Crystal record: Na2ScTiS4 (P2/m)

This crystal was modelled from Na2ScCrO4 (P2/m) by replacing Cr by Ti, then replacing O by S.

VASP relaxed the cell in r2SCAN, with PBE PAW potentials (Na_pv, S, Sc_sv, Ti_sv), a 520 eV cutoff, Gaussian smearing of 0.1 eV. A copy was also relaxed with PBEsol (VASP) and the machine-learned potential SevenNet-0.

Computing times, on virtual CPUs of a shared Intel Xeon server
Method | k-points | One run
r2SCAN (VASP) | 7×11×6 | not given
r2SCAN (GPAW) | 7×11×6 | 22 min on 8 CPUs
PBEsol (VASP) | 7×11×6 | not given
HSE06 (VASP) | 4×6×4 | not given
SevenNet-0 | n/a | under 1 s on 1 CPU
PBEsol+DMFT (w2dynamics) | 10×6×6 | not given
One run is the wall time to compute the 8-atom cell from scratch, at fixed geometry with those k-points, plus any analysis of its bands, orbitals and charges, which differs between methods. DMFT's k-points and times are for primitive cells, which can have fewer atoms, and one run covers its bands and all the iterations of its loop.

r2SCAN tends to overstate a metal's moments. The formation energy's elemental references include the S8 molecule. The density of states is a broadened average over interpolated bands, and can be 20% or more from the value at the Fermi level itself. The spins were started parallel, and another order may lie lower.

Property | r2SCAN | PBEsol | SevenNet-0
Formation energy (eV/atom) | −1.801 | −1.575 | −1.548
Spin moment per atom (μB) | 0.12 | 0.09 | n/a
Volume per atom (Å³) | 19.22 | 18.66 | 19.45
Bulk modulus (GPa) | n/a | n/a | 51
Density of states at E_F (states/eV per atom) | 0.38 | 0.46 | n/a

It has no band gap in r2SCAN, and the states at the Fermi level are mainly Ti d. In GPAW, r2SCAN gives a density of states at E_F of 0.19 states/eV per atom. Dynamical mean-field theory (PBEsol+DMFT in w2dynamics; U = 4.6 eV and J = 0.57 eV on Ti d; a static U of 3 eV on S p) describes the paramagnet at 600 K. Such results depend on U and J, and some true Mott insulators stay metals. The paramagnet is a metal whose quasiparticles are damped, so its mass enhancement is rough. It has a mass enhancement of 2.2 and unscreened d moments of up to 0.8 μB.

At 0 K, SevenNet-0 finds no imaginary vibration in a supercell of 64 atoms.

The crystal is monoclinic (P2/m). Its primitive cell in POSCAR format:
Na2ScTiS4
1.0
6.3763 0 -0.0022
0 3.6742 0
-2.1186 0 6.5643
S Na Sc Ti
4 2 1 1
Direct
0.2464 0 0.7177
0.7536 0 0.2823
0.2693 0.5 0.2861
0.7307 0.5 0.7139
0 0 0
0.5 0.5 0
0 0.5 0.5
0.5 0 0.5